NaAu3VTe4 (P-43m)

NaAu3VTe4 was modelled from NaAu3TiTe4 (P-43m) by replacing Ti by V.

Structure relaxed by r2SCAN in the program VASP. Relaxed separately: PBEsol (VASP) and the machine-learned potential SevenNet-0.

Computing times, on virtual CPUs of a shared AMD EPYC server
Method | k-points | One run
r2SCAN (VASP) | 5×5×5 | not given
r2SCAN (GPAW) | 5×5×5 | 5.7 min on 6 CPUs
PBEsol (VASP) | 5×5×5 | not given
r2SCAN+SOC (VASP) | 5×5×5 | not given
rMS-RPBEl (VASP) | 5×5×5 | not given
SevenNet-0 | n/a | under 1 s on 1 CPU
One run is the wall time to compute the 9-atom cell from scratch, at fixed geometry with those k-points, plus any analysis of its bands, orbitals and charges, which differs between methods.

r2SCAN tends to overstate a metal's moments. The density of states is a broadened average over interpolated bands, and can be 20% or more from the value at the Fermi level itself. Bulk NaAu3VTe4 was computed with parallel spins. At its relaxed geometry under PBEsol, one antiparallel start ends about 50 meV per magnetic atom higher, and no other order was tried. That test may not hold for r2SCAN, which finds much larger moments.

Formation energy (eV/atom): r2SCAN gives −0.302, PBEsol gives −0.170, SevenNet-0 gives −0.315
Spin moment per atom (μB): r2SCAN gives 0.11, PBEsol gives 0.11
Volume per atom (Å³): r2SCAN gives 30.31, PBEsol gives 29.44, SevenNet-0 gives 31.99
Density of states at E_F (states/eV per atom): r2SCAN gives 0.32, PBEsol gives 0.42

It has no band gap in r2SCAN, and the states at the Fermi level are mainly V d. The hybrid HSE06 in the program VASP has no result, as it failed a test of convergence. PBEsol+DMFT in the program w2dynamics has no result, as its self-consistent loop didn't settle.

At 0 K, SevenNet-0 finds it unstable, with imaginary vibration at the zone centre (down to 43i cm⁻¹).

The crystal is cubic (P-43m). Its primitive cell in extended XYZ format, in Å:
9
Lattice="6.4854 0 0 0 6.4854 0 0 0 6.4854" pbc="T T T"
Na 0 0 0
V 3.243 3.243 3.243
Te 1.731 1.731 1.731
Te 1.731 4.754 4.754
Te 4.754 4.754 1.731
Te 4.754 1.731 4.754
Au 0 3.243 3.243
Au 3.243 0 3.243
Au 3.243 3.243 0